Relaxed structures: Mg2CdZnTe4

In Mg2CdZnTe4, one Te atom in 16 (next to 2 Cd, 1 Mg and 1 Zn) was replaced by P, As or Sb. All runs used one cell of 32 atoms, in which the atoms and the lattice relaxed.

P substituting for Te (next to 2 Cd, 1 Mg and 1 Zn) in Mg2CdZnTe4 (Cm), 1 in 16, relaxed in PBEsol (VASP):
32
Lattice="0 8.8041 0 3.6251 4.4021 -6.8812 -13.0046 -4.4021 -6.8766" pbc="T T T"
P -9.01 2.201 -12.214
Te -9.102 6.603 -12.126
Cd -10.43 0.258 -11.481
Cd -10.43 4.144 -11.481
Zn -7 2.201 -11.069
Zn -6.758 6.603 -10.921
Te -6.602 0.036 -9.477
Te -6.602 4.366 -9.477
Te -10.99 -0.032 -8.74
Te -2.633 2.201 -8.675
Te -10.99 4.435 -8.74
Te -2.703 6.603 -8.707
Mg -4.194 4.382 -8.077
Mg -4.194 8.825 -8.077
Mg -12.49 -2.201 -7.846
Mg -8.548 -0.018 -7.465
Mg -8.548 4.42 -7.465
Mg -0.245 6.603 -7.452
Mg -0.17 11.005 -7.406
Te -8.434 -2.201 -5.761
Te -8.398 2.201 -5.8
Te -0.012 4.421 -5.752
Te -0.012 8.785 -5.752
Te -4.333 -0.007 -5.295
Te -4.333 4.409 -5.295
Cd -5.887 2.201 -4.566
Cd -5.913 6.603 -4.551
Zn -2.004 4.398 -4.014
Zn -2.004 8.808 -4.014
Te -1.854 2.201 -2.515
Te -1.849 6.603 -2.529
Mg 0.588 6.603 -1.14

As substituting for Te (next to 2 Cd, 1 Mg and 1 Zn) in Mg2CdZnTe4 (Cm), 1 in 16, relaxed in PBEsol (VASP):
32
Lattice="0 8.8177 0 3.633 4.4089 -6.8947 -13.0499 -4.4089 -6.8991" pbc="T T T"
As -9.014 2.204 -12.264
Te -9.125 6.613 -12.157
Cd -10.52 0.213 -11.501
Cd -10.52 4.196 -11.501
Zn -6.935 2.204 -11.044
Zn -6.775 6.613 -10.938
Te -6.617 0.022 -9.48
Te -6.617 4.387 -9.48
Te -11.023 -0.017 -8.752
Te -11.023 4.426 -8.752
Te -2.657 2.204 -8.708
Te -2.701 6.613 -8.728
Mg -4.196 4.397 -8.093
Mg -4.196 8.83 -8.093
Mg -8.573 -0.014 -7.473
Mg -8.573 4.423 -7.473
Mg -0.245 6.613 -7.463
Mg -0.195 11.022 -7.438
Te -8.438 -2.204 -5.783
Te -8.427 2.204 -5.808
Te -0.039 4.419 -5.772
Te -0.039 8.807 -5.772
Te -4.355 -0.004 -5.313
Te -4.355 4.412 -5.313
Cd -5.908 2.204 -4.578
Cd -5.918 6.613 -4.569
Zn -2.032 4.409 -4.03
Zn -2.032 8.818 -4.03
Te -1.884 2.204 -2.54
Te -1.867 6.613 -2.538
Mg 0.51 2.204 -1.071
Mg 0.568 6.613 -1.145

Sb substituting for Te (next to 2 Cd, 1 Mg and 1 Zn) in Mg2CdZnTe4 (Cm), 1 in 16, spin-polarized, relaxed in PBEsol (VASP):
32
Lattice="0 8.8582 0 3.6455 4.4291 -6.9134 -13.1305 -4.4291 -6.9367" pbc="T T T"
Sb -9.055 2.215 -12.313
Te -9.169 6.644 -12.209
Cd -10.69 0.106 -11.536
Cd -10.69 4.323 -11.536
Zn -6.834 2.215 -10.99
Zn -6.809 6.644 -10.958
Te -6.63 -0.001 -9.477
Te -6.63 4.43 -9.477
Te -11.083 0.005 -8.768
Te -2.701 2.215 -8.765
Te -11.083 4.425 -8.768
Te -2.688 6.644 -8.763
Mg -4.189 4.436 -8.114
Mg -4.189 8.851 -8.114
Mg -8.612 -0.012 -7.489
Mg -8.612 4.441 -7.489
Mg -0.238 6.644 -7.472
Mg -0.244 11.073 -7.494
Te -8.451 -2.215 -5.812
Te -8.484 2.215 -5.828
Te -0.095 4.42 -5.806
Te -0.095 8.867 -5.806
Te -4.396 0.003 -5.339
Te -4.396 4.426 -5.339
Cd -5.948 2.215 -4.607
Cd -5.927 6.644 -4.607
Zn -2.085 4.436 -4.053
Zn -2.085 8.851 -4.053
Te -1.936 2.215 -2.584
Te -1.894 6.644 -2.555
Mg 0.508 2.215 -1.261
Mg 0.54 6.644 -1.156
